Relaxed structures from a DFT study of H on As's site in GaAs (F-43m)

They can include metastable forms and reference structures, such as a clean host or a free molecule. Learned potentials proposed many of the starting structures, and made any amorphous part.

A periodic cell (As63Ga64H), relaxed in r2SCAN:
128
Lattice="-11.336 0 11.336 0 11.336 11.336 -11.336 11.336 0" pbc="T T T"
Ga -8.501 5.679 2.83
Ga -2.851 5.683 2.841
Ga -5.672 8.505 2.85
Ga -11.325 8.568 2.806
Ga -8.475 11.334 2.94
Ga -0.223 3.053 3.058
As -4.245 4.241 4.253
As -7.074 7.072 4.266
As -9.882 9.879 4.302
As -12.762 12.707 4.288
Ga -5.66 5.656 5.681
Ga -8.48 8.467 5.714
Ga -2.821 8.497 5.68
Ga -11.294 11.304 5.696
Ga -5.627 11.316 5.719
Ga -8.475 14.124 5.692
Ga -14.184 14.18 5.705
Ga -11.342 17.023 5.703
As -7.089 4.238 7.086
As -9.927 7.061 7.096
As -4.24 7.077 7.096
As -12.762 9.913 7.082
As -7.061 9.896 7.12
As -15.608 12.738 7.097
As -9.914 12.745 7.112
As -12.753 15.592 7.112
Ga -5.702 2.826 8.53
Ga -8.505 5.645 8.511
Ga -11.341 8.496 8.496
Ga -5.646 8.482 8.537
Ga -14.174 11.329 8.507
Ga -8.49 11.32 8.516
Ga -11.333 14.167 8.521
Ga -14.171 17.018 8.537
As -9.963 4.234 9.883
As -12.778 7.088 9.899
As -7.092 7.061 9.93
As -15.605 9.917 9.914
As -9.923 9.909 9.919
As -4.225 9.927 9.931
As -18.471 12.715 9.919
As -12.758 12.748 9.925
As -7.08 12.755 9.917
As -15.599 15.572 9.93
As -9.915 15.595 9.924
As -12.731 18.446 9.933
Ga -10.953 0.461 11.304
Ga -8.922 2.483 11.292
Ga -11.331 5.684 11.292
Ga -19.835 8.536 11.337
Ga -14.181 8.506 11.325
Ga -8.507 8.493 11.335
Ga -17.029 11.326 11.338
Ga -11.336 11.331 11.335
Ga -5.663 11.338 11.332
Ga -14.178 14.16 11.347
Ga -8.5 14.169 11.333
Ga -11.324 17.016 11.347
Ga -17.078 16.921 11.351
Ga -14.079 19.924 11.359
As -12.776 4.265 12.706
As -15.598 7.093 12.748
As -9.929 7.076 12.744
As -12.763 9.917 12.746
As -7.083 9.916 12.741
As -9.921 12.755 12.748
As -4.247 12.762 12.742
As -18.612 15.387 12.667
As -12.755 15.593 12.745
As -7.087 15.597 12.745
As -15.586 18.42 12.71
As -12.557 21.448 12.681
As -18.433 9.934 12.79
As -15.607 12.744 12.751
As -9.91 18.447 12.752
H -20.737 12.322 13.494
Ga -8.494 5.613 14.102
Ga -5.658 8.486 14.141
Ga -2.792 11.326 14.102
Ga -17.07 14.157 14.14
Ga -14.185 17.018 14.148
Ga -11.337 8.503 14.158
Ga -14.181 11.334 14.166
Ga -8.5 11.334 14.157
Ga -11.341 14.175 14.162
Ga -5.67 14.173 14.157
As -15.623 15.587 15.534
As -18.43 18.389 15.532
As -12.753 18.457 15.534
As -15.56 21.259 15.53
As -12.745 7.08 15.587
As -15.574 9.909 15.602
As -9.923 9.921 15.573
As -12.761 12.754 15.573
As -7.087 12.758 15.571
As -21.216 15.592 15.625
As -9.919 15.595 15.572
As -18.364 12.72 15.652
Ga -8.5 8.479 16.957
Ga -11.332 11.349 16.994
Ga -5.646 11.333 16.955
Ga -14.204 14.176 16.956
Ga -8.512 14.168 16.993
Ga -17.014 17 16.975
Ga -11.344 17.036 16.956
Ga -14.169 19.844 16.974
As -12.793 15.626 18.339
As -18.398 21.232 18.348
As -12.74 9.928 18.419
As -15.562 12.76 18.437
As -9.923 12.762 18.414
As -18.422 15.595 18.418
As -21.244 18.446 18.434
As -15.602 18.434 18.386
Ga -14.149 11.341 19.844
Ga -17.004 14.172 19.83
Ga -11.396 14.225 19.76
Ga -19.836 17.011 19.841
Ga -14.187 17.016 19.799
Ga -17.01 19.842 19.816
Ga -19.8 22.635 19.772
Ga -11.321 8.547 19.864
As -12.734 12.786 21.219
As -15.594 15.607 21.237
As -18.426 18.443 21.252
As -21.224 21.32 21.26
Ga -14.187 14.155 22.622
Ga -17.013 17.015 22.66

A periodic cell (As63Ga64H), relaxed in r2SCAN:
128
Lattice="-11.336 0 11.336 0 11.336 11.336 -11.336 11.336 0" pbc="T T T"
Ga -8.502 5.68 2.828
Ga -2.855 5.684 2.844
Ga -5.678 8.516 2.846
Ga -11.323 8.574 2.804
Ga -8.47 11.359 2.945
Ga -0.219 3.049 3.058
As -4.251 4.241 4.253
As -7.077 7.078 4.261
As -9.882 9.893 4.293
As -12.76 12.706 4.281
Ga -5.665 5.66 5.678
Ga -8.484 8.478 5.705
Ga -2.823 8.491 5.678
Ga -11.293 11.307 5.697
Ga -5.618 11.314 5.728
Ga -8.463 14.123 5.707
Ga -14.187 14.177 5.702
Ga -11.338 17.012 5.703
As -7.091 4.237 7.079
As -9.921 7.063 7.094
As -4.243 7.074 7.095
As -12.76 9.914 7.083
As -7.062 9.896 7.118
As -15.611 12.735 7.096
As -9.91 12.744 7.114
As -12.753 15.584 7.112
Ga -5.706 2.825 8.527
Ga -8.504 5.642 8.507
Ga -11.337 8.493 8.495
Ga -5.648 8.478 8.537
Ga -14.174 11.328 8.507
Ga -8.488 11.317 8.52
Ga -11.332 14.163 8.524
Ga -14.176 17.008 8.534
As -9.955 4.222 9.887
As -12.769 7.084 9.905
As -7.091 7.053 9.93
As -15.605 9.917 9.915
As -9.921 9.905 9.922
As -4.225 9.92 9.93
As -18.477 12.712 9.918
As -12.757 12.745 9.926
As -7.078 12.753 9.922
As -15.599 15.562 9.93
As -9.914 15.592 9.926
As -12.734 18.433 9.929
Ga -10.966 0.444 11.291
Ga -8.941 2.442 11.295
Ga -11.323 5.675 11.294
Ga -19.835 8.539 11.34
Ga -14.18 8.503 11.326
Ga -8.504 8.485 11.334
Ga -17.029 11.327 11.339
Ga -11.336 11.326 11.337
Ga -5.663 11.328 11.331
Ga -8.499 14.169 11.337
Ga -11.325 17.013 11.347
Ga -14.177 14.154 11.35
Ga -17.082 16.906 11.353
Ga -14.077 19.915 11.358
As -12.773 4.262 12.71
As -9.925 7.067 12.747
As -12.76 9.911 12.749
As -7.084 9.908 12.743
As -9.92 12.751 12.748
As -4.247 12.756 12.741
As -18.619 15.37 12.661
As -12.755 15.589 12.748
As -7.083 15.596 12.747
As -15.585 18.412 12.71
As -12.552 21.452 12.668
As -15.598 7.096 12.753
As -18.44 9.945 12.791
As -15.608 12.743 12.756
As -9.911 18.445 12.753
H -20.696 12.396 13.515
Ga -2.793 11.321 14.099
Ga -17.066 14.159 14.147
Ga -19.823 16.944 14.102
Ga -16.992 19.815 14.142
Ga -11.337 8.494 14.159
Ga -14.178 11.331 14.166
Ga -8.501 11.328 14.156
Ga -11.339 14.172 14.162
Ga -5.67 14.17 14.157
Ga -14.178 17.016 14.153
As -15.613 15.584 15.539
As -18.425 18.382 15.536
As -12.746 18.458 15.537
As -15.558 21.251 15.533
As -12.743 7.074 15.59
As -15.574 9.908 15.601
As -9.922 9.913 15.571
As -12.756 12.749 15.573
As -7.086 12.753 15.57
As -21.208 15.579 15.622
As -9.916 15.591 15.572
As -18.351 12.721 15.666
Ga -8.498 8.473 16.956
Ga -11.332 11.339 16.992
Ga -5.647 11.326 16.954
Ga -14.195 14.171 16.962
Ga -8.512 14.162 16.992
Ga -17.006 16.994 16.979
Ga -11.338 17.034 16.958
Ga -14.166 19.839 16.978
As -12.783 15.621 18.343
As -18.396 21.224 18.348
As -12.739 9.917 18.417
As -15.555 12.757 18.441
As -9.924 12.753 18.412
As -18.414 15.596 18.429
As -21.241 18.436 18.432
As -15.593 18.424 18.391
Ga -14.147 11.331 19.843
Ga -16.996 14.167 19.837
Ga -11.39 14.214 19.764
Ga -19.83 17.011 19.848
Ga -14.177 17.008 19.806
Ga -17.005 19.836 19.815
Ga -19.804 22.626 19.77
Ga -22.659 19.869 19.861
As -12.738 12.779 21.214
As -15.588 15.604 21.244
As -18.422 18.445 21.257
As -21.229 21.31 21.254
Ga -14.18 14.147 22.627
Ga -17.008 17.015 22.663

A periodic cell (As63Ga64H, charge -2), relaxed in r2SCAN:
128
Lattice="-11.336 0 11.336 0 11.336 11.336 -11.336 11.336 0" pbc="T T T"
Ga -2.877 5.684 2.847
Ga -11.311 8.547 2.789
Ga -5.669 8.475 2.848
Ga -14.06 11.377 2.785
As -12.608 12.842 4.118
As -4.26 4.242 4.274
As -7.077 7.05 4.279
As -9.869 9.904 4.255
Ga -14.144 8.521 5.637
Ga -16.952 11.342 5.644
Ga -11.311 11.373 5.604
Ga -14.109 14.155 5.624
Ga -5.695 5.617 5.726
Ga -11.334 5.679 5.656
Ga -8.5 8.455 5.709
Ga -2.839 8.483 5.682
Ga -5.66 11.319 5.696
Ga -11.33 17.006 5.685
As -12.721 9.947 7.043
As -9.905 7.021 7.144
As -4.263 7.058 7.108
As -7.075 9.887 7.113
As -15.571 12.77 7.08
As -9.906 12.751 7.083
As -12.757 15.585 7.097
As -7.107 4.194 7.152
Ga -11.372 2.87 8.504
Ga -5.69 8.445 8.549
Ga -16.989 8.515 8.477
Ga -11.334 8.509 8.481
Ga -19.753 11.338 8.521
Ga -14.162 11.331 8.479
Ga -8.499 11.323 8.508
Ga -2.869 11.323 8.483
Ga -11.333 14.161 8.504
Ga -14.207 16.966 8.538
Ga -11.327 19.816 8.492
Ga -8.547 5.539 8.63
Ga -17.09 14.064 8.612
As -12.769 7.115 9.897
As -15.589 9.934 9.906
As -9.916 9.906 9.927
As -4.254 9.894 9.925
As -12.756 12.747 9.922
As -7.074 12.752 9.913
As -15.637 15.55 9.949
As -9.907 15.586 9.911
As -12.753 18.405 9.913
As -7.102 7.019 9.971
As -9.954 4.081 10.088
As -18.617 12.807 10.092
Ga -11.121 0.198 11.201
Ga -14.161 2.846 11.314
Ga -11.377 5.662 11.295
Ga -14.184 8.518 11.324
Ga -11.342 11.325 11.338
Ga -5.659 11.329 11.339
Ga -17.059 11.364 11.274
Ga -8.495 14.164 11.334
Ga -11.334 16.992 11.336
Ga -8.522 8.462 11.359
Ga -14.198 14.145 11.351
Ga -17.09 16.89 11.44
Ga -14.106 19.874 11.351
Ga -9.814 2.201 11.971
As -18.374 9.877 12.747
As -7.082 9.907 12.748
As -4.232 12.758 12.742
As -18.631 15.401 12.664
As -7.073 15.587 12.747
As -15.576 18.415 12.725
As -9.904 18.413 12.743
As -12.61 21.372 12.661
As -12.82 4.315 12.753
As -9.935 7.043 12.768
As -15.597 7.094 12.75
As -12.763 9.914 12.763
As -15.629 12.738 12.756
As -9.917 12.746 12.754
As -12.759 15.575 12.75
H -20.469 12.274 13.261
Ga -11.123 2.992 13.959
Ga -17.067 14.225 14.116
Ga -19.758 16.966 14.149
Ga -11.336 8.482 14.166
Ga -19.686 11.283 14.237
Ga -14.196 11.336 14.166
Ga -8.494 11.324 14.173
Ga -11.342 14.162 14.174
Ga -5.66 14.16 14.169
Ga -14.17 17.016 14.165
Ga -8.498 16.992 14.175
Ga -16.953 19.852 14.157
As -15.515 21.298 15.535
As -12.763 7.075 15.598
As -15.592 9.899 15.602
As -9.928 9.916 15.587
As -12.761 12.739 15.588
As -18.359 12.76 15.631
As -7.082 12.752 15.591
As -21.225 15.645 15.615
As -15.597 15.583 15.557
As -9.914 15.572 15.593
As -18.394 18.445 15.562
As -12.723 18.447 15.552
Ga -8.479 8.507 16.984
Ga -11.334 11.337 17.021
Ga -8.52 14.142 17.036
Ga -19.832 14.171 16.994
Ga -14.187 14.176 16.98
Ga -16.99 17.018 16.977
As -12.761 9.904 18.426
As -15.592 12.753 18.412
As -18.408 15.595 18.404
As -12.768 15.597 18.385
As -21.239 18.426 18.407
As -15.573 18.439 18.391
As -18.389 21.263 18.38
As -9.928 12.735 18.459
Ga -16.999 14.18 19.826
Ga -19.823 17.008 19.823
Ga -14.167 17.021 19.811
As -12.807 12.745 21.192
As -15.582 15.599 21.236
As -18.409 18.429 21.238
As -21.227 21.225 21.19
Ga -16.998 17.011 22.655
Ga -19.834 19.843 22.657

A periodic cell (As26Ga27H, charge -2), relaxed in r2SCAN:
54
Lattice="-8.502 0 8.502 0 8.502 8.502 -8.502 8.502 0" pbc="T T T"
Ga -8.231 8.914 0.73
Ga -8.565 5.67 2.917
As -7.087 7.097 4.247
As -9.955 9.914 4.211
As -4.301 4.292 4.253
Ga -2.819 2.907 5.634
Ga -8.538 8.467 5.633
Ga -5.723 0.017 5.739
Ga -5.745 5.67 5.712
Ga -8.567 2.775 5.798
As -7.133 9.932 7.039
As -9.953 7.064 7.065
As -4.275 7.129 7.058
As -12.729 9.97 7.065
As -9.903 12.823 7.071
As -7.077 4.183 7.186
Ga -8.547 5.648 8.502
Ga -2.763 5.824 8.492
Ga -11.358 8.491 8.482
Ga -5.714 8.524 8.481
Ga -8.517 11.364 8.493
Ga -14.039 11.379 8.624
H -14.432 10.353 9.822
As -10.058 4.296 9.873
As -12.813 7.118 9.879
As -7.128 7.096 9.909
As -9.953 9.944 9.905
As -4.299 9.931 9.922
As -7.124 12.803 9.923
As -12.642 12.892 9.921
As -9.898 15.67 10.004
Ga -14.556 8.642 10.896
Ga -8.63 2.656 10.982
Ga -5.717 5.647 11.323
Ga -11.416 5.75 11.328
Ga -8.535 8.532 11.337
Ga -5.722 11.359 11.337
Ga -2.93 8.47 11.377
Ga -11.402 11.325 11.366
As -12.912 9.827 12.589
As -15.718 12.654 12.582
As -9.967 7.135 12.756
As -7.124 9.94 12.789
As -9.941 12.689 12.812
As -12.854 15.571 12.803
Ga -14.234 11.311 14.023
Ga -11.392 8.634 14.148
Ga -8.479 5.755 14.158
Ga -11.394 14.13 14.17
As -12.859 12.707 15.527
As -9.872 9.792 15.742
As -15.678 15.749 15.73
Ga -11.385 11.314 16.921
Ga -14.206 14.207 16.94

A periodic cell (As63Ga64H, charge +1, atomic moments summing to 0.5 μB), relaxed in r2SCAN:
128
Lattice="-11.336 0 11.336 0 11.336 11.336 -11.336 11.336 0" pbc="T T T"
Ga -8.508 5.673 2.833
Ga -2.861 5.685 2.847
Ga -11.335 8.51 2.84
Ga -5.679 8.509 2.847
Ga -0.223 3.017 3.027
As -9.903 9.915 4.249
As -4.259 4.244 4.252
As -7.087 7.079 4.256
As -12.776 12.698 4.274
Ga -2.849 2.844 5.686
Ga -5.668 5.67 5.673
Ga -0.013 5.672 5.683
Ga -8.495 8.501 5.673
Ga -2.834 8.495 5.675
Ga -11.307 11.307 5.688
Ga -5.664 11.321 5.681
Ga -8.479 14.139 5.692
As -7.09 4.243 7.081
As -9.928 7.086 7.083
As -4.251 7.08 7.091
As -12.758 9.915 7.089
As -7.081 9.907 7.099
As -15.593 12.736 7.086
As -9.92 12.748 7.098
As -12.753 15.581 7.095
Ga -5.657 2.845 8.493
Ga -8.493 5.679 8.486
Ga -11.338 8.502 8.507
Ga -5.665 8.492 8.513
Ga -0.004 8.508 8.514
Ga -14.167 11.334 8.511
Ga -8.497 11.329 8.509
Ga -2.851 11.323 8.492
Ga -11.333 14.168 8.515
Ga -5.675 14.165 8.502
Ga -14.17 17.008 8.51
Ga -8.507 17.004 8.511
As -9.973 4.26 9.893
As -12.766 7.086 9.915
As -7.092 7.077 9.93
As -15.592 9.917 9.919
As -9.921 9.919 9.921
As -4.252 9.914 9.926
As -18.405 12.696 9.899
As -12.752 12.75 9.925
As -7.088 12.751 9.922
As -15.582 15.579 9.926
As -9.92 15.587 9.927
As -12.75 18.421 9.927
Ga -8.316 3.016 11.114
Ga -11.339 5.701 11.343
Ga -19.84 8.513 11.342
Ga -14.175 8.505 11.341
Ga -8.502 8.511 11.335
Ga -11.335 11.333 11.342
Ga -5.674 11.332 11.333
Ga -2.87 14.148 11.308
Ga -14.162 14.166 11.345
Ga -8.503 14.167 11.34
Ga -16.994 17.005 11.331
Ga -11.332 17.007 11.345
Ga -5.681 17.007 11.338
Ga -14.16 19.843 11.339
Ga -11.31 0.101 11.363
Ga -16.995 11.307 11.372
As -12.787 4.262 12.709
As -12.72 21.277 12.739
As -15.601 7.093 12.751
As -9.924 7.099 12.755
As -18.443 9.927 12.778
As -12.758 9.919 12.756
As -7.086 9.919 12.754
As -15.583 12.748 12.757
As -4.26 12.748 12.755
As -9.921 12.752 12.755
As -18.419 15.573 12.79
As -12.749 15.586 12.756
As -7.091 15.589 12.756
As -15.587 18.419 12.76
As -9.92 18.431 12.757
H -20.773 12.34 13.286
Ga -2.848 11.309 14.14
Ga -8.515 5.69 14.161
Ga -11.343 8.512 14.176
Ga -5.675 8.499 14.169
Ga -14.171 11.33 14.179
Ga -8.507 11.335 14.168
Ga -19.861 11.377 14.17
Ga -16.988 14.137 14.199
Ga -11.337 14.166 14.173
Ga -5.679 14.168 14.166
Ga -14.167 17 14.171
As -12.751 7.08 15.585
As -15.584 9.911 15.596
As -9.921 9.921 15.588
As -18.413 12.733 15.604
As -12.756 12.75 15.588
As -7.09 12.752 15.585
As -21.223 15.576 15.596
As -15.588 15.589 15.588
As -9.921 15.589 15.584
As -18.423 18.414 15.589
As -12.754 18.424 15.584
As -15.59 21.25 15.585
Ga -8.507 8.5 17
Ga -11.344 11.332 17.002
Ga -5.678 11.331 16.995
Ga -14.177 14.164 17.001
Ga -8.51 14.167 16.996
Ga -17.005 16.998 17.009
Ga -11.34 17.004 16.997
Ga -14.171 19.835 17.002
As -12.754 9.915 18.423
As -9.923 12.748 18.414
As -15.594 12.752 18.419
As -18.426 15.591 18.428
As -12.764 15.593 18.41
As -21.254 18.422 18.423
As -15.593 18.426 18.42
As -18.425 21.252 18.418
Ga -8.536 11.308 19.824
Ga -11.37 14.147 19.805
Ga -14.18 17.001 19.833
Ga -17.012 19.837 19.841
As -12.776 12.756 21.237
As -15.602 15.595 21.251
As -18.43 18.427 21.259
As -21.274 21.277 21.288

A periodic cell (As26Ga27H, charge +1, atomic moments summing to 0.5 μB), relaxed in r2SCAN:
54
Lattice="-8.502 0 8.502 0 8.502 8.502 -8.502 8.502 0" pbc="T T T"
Ga -2.835 2.831 0.022
Ga -5.636 5.626 0.057
Ga -2.813 0.022 2.837
Ga -5.727 8.52 2.804
Ga -8.454 5.62 2.869
Ga -2.84 5.644 2.864
As -9.795 9.916 4.165
As -4.244 4.2 4.265
As -7.067 7.056 4.272
Ga -2.861 8.464 5.646
Ga -8.528 14.114 5.643
Ga -5.669 0.019 5.676
Ga -5.643 5.637 5.672
Ga -11.324 5.67 5.684
Ga -8.48 8.478 5.666
Ga -11.32 11.293 5.662
Ga -5.635 11.313 5.695
As -7.111 4.25 7.094
As -9.933 7.112 7.087
As -4.255 7.061 7.099
As -7.071 9.899 7.085
As -9.908 12.693 7.092
As -12.827 9.916 7.184
Ga -0.275 8.183 8.224
Ga -8.522 5.692 8.489
Ga -11.354 8.485 8.535
Ga -5.672 8.487 8.509
Ga -8.488 11.293 8.517
Ga -11.355 14.112 8.474
Ga -5.753 2.926 8.602
As -9.915 4.262 9.906
As -12.746 7.065 9.946
As -7.078 7.066 9.924
As -9.922 9.901 9.935
As -4.24 9.899 9.916
H -15.644 10.906 9.923
As -7.076 12.711 9.932
As -12.746 12.741 9.982
As -9.933 15.509 9.967
Ga -8.365 2.911 11.204
Ga -8.495 8.485 11.33
Ga -5.658 11.301 11.341
Ga -11.322 11.301 11.372
Ga -14.146 14.209 11.372
As -9.91 7.068 12.752
As -12.766 9.896 12.753
As -7.089 9.901 12.754
As -15.532 12.737 12.763
As -9.921 12.742 12.77
As -12.72 15.62 12.781
Ga -8.485 11.327 14.158
As -9.938 9.927 15.566
As -12.735 12.749 15.597
As -15.539 15.512 15.57

A periodic cell (As26Ga27H, charge +2), relaxed in HSE06:
54
Lattice="-8.502 0 8.502 0 8.502 8.502 -8.502 8.502 0" pbc="T T T"
Ga -2.815 5.665 2.849
Ga -5.653 2.822 2.851
Ga -0.219 3.089 3.065
Ga -5.371 8.234 3.116
As -4.23 4.243 4.248
As -7.098 7.05 4.281
As -9.912 9.877 4.266
Ga -5.637 0.032 5.649
Ga -8.453 2.865 5.646
Ga -5.628 5.636 5.697
Ga -11.316 5.686 5.661
Ga -8.466 8.512 5.707
Ga -11.345 11.342 5.697
Ga -5.668 11.32 5.72
Ga -8.501 14.166 5.667
As -7.057 4.241 7.104
As -9.908 7.096 7.083
As -4.231 7.088 7.089
As -12.772 9.93 7.118
As -7.067 9.913 7.117
As -9.896 12.744 7.087
Ga -0.255 8.247 8.232
Ga -8.459 5.699 8.475
Ga -11.303 8.538 8.485
Ga -5.656 8.483 8.512
Ga -8.499 11.324 8.509
Ga -2.87 11.323 8.515
Ga -11.344 14.137 8.486
Ga -5.678 14.123 8.526
Ga -14.229 11.297 8.565
H -15.199 10.4 9.507
As -9.92 4.272 9.859
As -12.72 7.068 9.87
As -7.075 7.088 9.926
As -9.901 9.916 9.928
As -4.259 9.914 9.921
As -12.762 12.735 9.909
As -7.071 12.716 9.927
As -9.922 15.555 9.958
Ga -5.629 5.695 11.311
Ga -8.483 8.506 11.334
Ga -2.853 8.512 11.321
Ga -11.301 11.363 11.303
Ga -8.468 14.126 11.325
As -9.898 7.088 12.751
As -7.076 9.918 12.752
As -12.711 9.98 12.775
As -15.515 12.77 12.772
As -9.909 12.762 12.757
As -12.736 15.596 12.756
Ga -11.316 8.489 14.172
As -9.921 9.983 15.563
As -12.734 12.771 15.583
As -15.525 15.57 15.573

A periodic cell (As26Ga27H, charge +1, net moment 1 μB), relaxed in HSE06:
54
Lattice="-8.502 0 8.502 0 8.502 8.502 -8.502 8.502 0" pbc="T T T"
Ga -5.669 2.847 2.828
Ga -0.212 3.092 3.04
As -4.254 4.274 4.242
As -7.109 7.098 4.214
As -9.922 9.897 4.259
Ga -5.663 5.722 5.633
Ga -2.831 2.878 5.666
Ga -8.475 8.496 5.683
Ga -5.642 11.286 5.656
As -7.133 4.288 7.044
As -9.93 7.095 7.072
As -4.24 7.101 7.077
As -12.742 9.897 7.075
As -7.083 9.928 7.09
As -9.906 12.773 7.09
Ga -5.46 3.093 8.282
Ga -8.492 5.721 8.507
Ga -2.796 5.722 8.495
Ga -11.319 8.499 8.525
Ga -5.655 8.515 8.492
Ga -8.494 11.347 8.506
Ga -2.82 11.289 8.475
Ga -16.832 8.564 8.669
As -9.952 4.287 9.868
As -12.79 7.105 9.893
As -7.081 7.121 9.918
As -9.911 9.928 9.918
As -4.252 9.93 9.918
As -7.082 12.763 9.919
As -9.874 15.611 9.943
H -15.557 9.069 9.95
As -12.718 12.783 9.964
Ga -14.334 8.537 11.177
Ga -11.366 5.725 11.336
Ga -5.676 5.715 11.327
Ga -8.507 8.515 11.344
Ga -2.847 8.499 11.311
Ga -11.347 11.285 11.359
Ga -8.521 14.137 11.354
As -12.824 9.858 12.679
As -7.081 9.931 12.748
As -9.922 7.102 12.76
As -9.932 12.72 12.762
As -15.54 12.783 12.789
As -12.739 15.594 12.759
Ga -8.501 5.726 14.205
Ga -11.335 8.538 14.167
Ga -5.688 8.497 14.151
Ga -8.527 11.289 14.178
Ga -11.336 14.15 14.168
As -12.74 12.719 15.574
As -15.559 15.613 15.631
As -9.847 9.859 15.655
Ga -14.148 14.139 16.983

A periodic cell (As26Ga27H), relaxed in HSE06:
54
Lattice="-8.502 0 8.502 0 8.502 8.502 -8.502 8.502 0" pbc="T T T"
Ga -8.516 5.734 2.808
Ga -2.839 5.685 2.844
Ga -5.655 8.508 2.888
Ga -0.181 3.006 2.966
As -4.244 4.248 4.256
As -7.058 7.063 4.278
As -9.927 9.879 4.264
Ga -2.84 2.862 5.704
Ga -5.649 5.662 5.688
Ga -8.465 8.483 5.684
Ga -2.808 8.493 5.694
Ga -5.647 11.305 5.675
As -7.142 4.252 7.041
As -9.946 7.094 7.064
As -4.237 7.077 7.108
As -12.786 9.882 7.082
As -7.085 9.926 7.102
As -9.905 12.773 7.107
Ga -5.856 2.728 8.429
Ga -14.174 5.712 8.489
Ga -8.508 5.693 8.472
Ga -11.343 8.496 8.519
Ga -5.663 8.502 8.505
Ga -8.492 11.351 8.522
Ga -11.29 14.215 8.543
Ga -8.168 0.478 8.627
As -9.779 15.75 9.848
As -9.954 4.266 9.859
As -12.755 7.093 9.945
As -7.098 7.089 9.908
As -9.926 9.928 9.916
As -4.255 9.938 9.909
As -12.843 12.662 9.854
As -7.082 12.793 9.919
H -15.07 9.397 10.503
Ga -5.673 5.642 11.281
Ga -8.505 8.514 11.331
Ga -2.821 8.488 11.274
Ga -11.381 11.329 11.319
Ga -5.679 11.354 11.325
As -7.091 9.936 12.742
As -9.946 12.782 12.684
As -12.751 15.572 12.687
As -9.902 7.082 12.758
As -12.721 9.89 12.785
As -15.561 12.755 12.768
Ga -5.667 8.472 14.115
Ga -8.574 11.348 14.116
Ga -11.349 14.169 14.132
Ga -16.984 14.229 14.226
As -9.897 9.908 15.583
As -12.77 12.781 15.572
As -15.585 15.693 15.638
Ga -11.357 11.316 16.938

A periodic cell (As26Ga27H, charge -1, net moment 1 μB), relaxed in HSE06:
54
Lattice="-8.502 0 8.502 0 8.502 8.502 -8.502 8.502 0" pbc="T T T"
Ga -5.822 8.483 2.67
Ga -11.266 8.538 2.828
As -9.761 10.017 4.091
As -4.239 4.245 4.245
As -7.088 7.053 4.246
Ga -8.502 8.535 5.598
Ga -8.503 2.831 5.712
Ga -11.327 5.672 5.656
Ga -5.653 5.669 5.671
Ga -14.152 8.538 5.716
Ga -11.331 11.319 5.66
As -9.949 7.168 7.039
As -7.074 9.931 7.05
As -7.096 4.286 7.107
As -4.236 7.106 7.068
As -9.913 12.747 7.072
As -12.9 10.02 7.227
Ga -8.535 5.747 8.449
Ga -11.269 2.827 8.482
Ga -2.838 5.67 8.484
Ga -11.392 8.539 8.482
Ga -5.657 8.526 8.488
Ga -8.495 11.328 8.491
Ga -16.826 8.499 8.651
Ga -6.04 2.864 8.852
As -9.877 4.284 9.891
As -12.743 7.06 9.899
As -7.077 7.114 9.908
H -15.559 8.782 9.931
As -9.937 9.931 9.911
As -4.217 9.932 9.905
As -7.076 12.746 9.909
As -12.786 12.782 9.922
As -9.906 15.565 9.92
Ga -8.151 2.874 10.983
Ga -11.317 5.671 11.332
Ga -8.496 8.528 11.327
Ga -11.387 11.332 11.33
Ga -5.658 11.329 11.327
Ga -5.616 5.749 11.364
Ga -8.518 14.135 11.351
As -9.916 7.106 12.748
As -12.827 9.855 12.662
As -15.557 12.791 12.711
As -7.078 9.931 12.767
As -9.933 12.713 12.762
As -12.705 15.671 12.778
Ga -8.501 5.674 14.15
Ga -14.154 11.332 14.106
Ga -11.33 8.557 14.156
As -12.72 12.714 15.556
As -15.562 15.561 15.578
As -9.831 9.85 15.654
Ga -14.133 14.134 16.971

A periodic cell (As26Ga27H, charge -2), relaxed in HSE06:
54
Lattice="-8.502 0 8.502 0 8.502 8.502 -8.502 8.502 0" pbc="T T T"
Ga -5.654 2.836 2.822
Ga -11.258 8.526 2.845
Ga -8.511 5.666 2.857
As -9.735 9.991 4.084
As -4.233 4.27 4.221
As -7.106 7.116 4.24
Ga -2.824 2.791 5.602
Ga -5.66 5.72 5.611
Ga -8.549 8.511 5.646
Ga -8.48 2.851 5.699
Ga -11.321 5.682 5.709
Ga -14.172 8.514 5.708
As -9.927 12.716 7.045
As -7.092 4.349 7.056
As -4.23 7.1 7.069
As -9.963 7.153 7.133
As -7.069 9.928 7.062
As -12.905 10.012 7.196
Ga -2.864 5.624 8.476
Ga -14.133 5.705 8.524
Ga -8.557 5.684 8.518
Ga -11.445 8.542 8.532
Ga -5.651 8.523 8.499
Ga -8.496 11.325 8.493
Ga -8.439 16.894 8.495
Ga -11.203 2.88 8.582
Ga -6.038 2.913 8.735
H -15.867 8.906 9.566
As -7.063 7.095 9.921
As -9.94 9.934 9.926
As -4.205 9.93 9.917
As -12.786 12.741 9.926
As -7.085 12.759 9.913
As -9.948 15.529 9.892
As -12.884 7.217 10.001
As -9.732 4.178 10.053
Ga -16.166 11.051 10.886
Ga -11.342 5.688 11.24
Ga -8.501 8.508 11.33
Ga -14.547 8.858 11.257
Ga -11.374 11.328 11.381
Ga -14.109 14.217 11.381
As -9.93 7.079 12.733
As -15.511 12.697 12.691
As -12.748 9.87 12.781
As -7.079 9.928 12.756
As -9.927 12.745 12.777
As -12.699 15.65 12.789
Ga -8.504 5.584 14.06
Ga -11.275 8.549 14.197
Ga -14.083 11.363 14.189
As -15.598 15.482 15.501
As -9.828 9.902 15.656
As -12.687 12.75 15.662
